Na2Ti7Cr2O19 (C2/m)

The starting structure is that of Na2Ti9O19 (C2/m), with the Ti on one of its sites replaced by Cr.

Method
VASP relaxed the atoms and the lattice in PBE+U, with PBE PAW potentials (O, Na_pv, Ti_pv, Cr_pv), a 520 eV cutoff, Gaussian smearing of 0.05 eV, U = 3.7 eV on Cr d and 6×6×2 k-points along the computed cell's own vectors. r2SCAN was run once at that geometry, with no U, from the same starting spins. Its potential for Cr has the 3p shell in the core. The spins are collinear and spin–orbit coupling is left out, so no moment has an orbital part. An atom's moment is the part within a sphere round it, so the atoms' moments needn't add up to the cell's. In a test, such moments on V to Ni lay typically 0.2 to 0.4 μB from measured ordered moments. In a test, a search of spin orders like the one below ended with antiparallel spins for three in four known antiferromagnets, and with parallel ones for seven in eight ferromagnets.

Computing times, on virtual CPUs of a shared Intel Xeon server
Method | k-points | Work | Runs | Total CPU time
PBE+U (VASP) | 6×6×2 | 1 cell of 30 atoms, relaxed | 3 | 4.5 h
r2SCAN (VASP) | 6×6×2 | 1 cell of 30 atoms, fixed geometry | 1 | 3.9 h
A total includes any relaxation, mostly from another method's geometry, and further runs for band edges, spin states, other properties or references, whose cells and meshes can differ.

The PBE+U formation energy is against the pure elements, each relaxed by the same method but with no U on Cr. It includes the fitted corrections of Wang et al. (2021) that the Materials Project uses: −0.687 eV for each O and −1.999 eV for each Cr. In a test on known compounds, such values lay typically 0.05 eV per atom from measured enthalpies, and over 0.18 in one case of ten. It doesn't show whether the crystal is stable against other compounds.

Structure
The crystal is monoclinic, C2/m (No. 12), with a = 12.339 Å, b = 3.795 Å, c = 15.696 Å, β = 104.8°. These and the sites are of the conventional cell, and the computed one has 30 atoms.

Element | Site | Position | Spin moment in PBE+U (μB) | Spin moment in r2SCAN (μB)
O | 4i | 0.2510, 0, 0.2714 | −0.07 | −0.06
O | 4i | 0.1366, 0, 0.0025 | 0.00 | 0.00
O | 4i | 0.0706, 0, 0.7414 | 0.00 | 0.01
O | 4i | 0.3557, 0, 0.1208 | 0.00 | 0.00
O | 4i | 0.0923, 0, 0.4133 | 0.00 | 0.00
O | 4i | 0.6287, 0, 0.2994 | −0.01 | 0.01
O | 4i | 0.1547, 0, 0.5919 | −0.15 | −0.15
O | 4i | 0.7295, 0, 0.1493 | −0.01 | −0.01
O | 2d | 0, 1/2, 1/2 | −0.05 | −0.06
O | 4i | 0.0509, 0, 0.1520 | 0.00 | 0.00
Na | 4i | 0.3263, 0, 0.5384 | 0.00 | 0.00
Ti | 4i | 0.1913, 0, 0.1181 | 0.00 | 0.00
Ti | 4i | 0.0840, 0, 0.2947 | 0.03 | 0.04
Ti | 4i | 0.1043, 0, 0.8777 | 0.01 | 0.01
Ti | 2c | 0, 0, 1/2 | 0.04 | 0.06
Cr | 4i | 0.2128, 0, 0.7080 | 2.21 | 2.13

Results
Property | Method and value
Net spin moment of the 30-atom cell | PBE+U gives 4.00 μB, r2SCAN gives 4.00 μB
Formation energy | PBE+U gives −3.030 eV/atom
Volume | PBE+U gives 11.84 Å³ per atom

In PBE+U the state given has parallel spins, and a gap at the computed k-points. Its spins started with sizes of 0.6 μB on Ti and 4 μB on Cr. The crystal was first relaxed from a start with parallel spins, and one other pattern of signs was then tried at that geometry. The first state is the one given. The other had antiparallel spins that cancel, and lay within 1 meV per atom of Cr of it, above or below. So small a difference leaves the true order open. The relaxation kept the symmetry of the atoms and their starting spins. Any distortions of under 0.02 Å were then averaged out.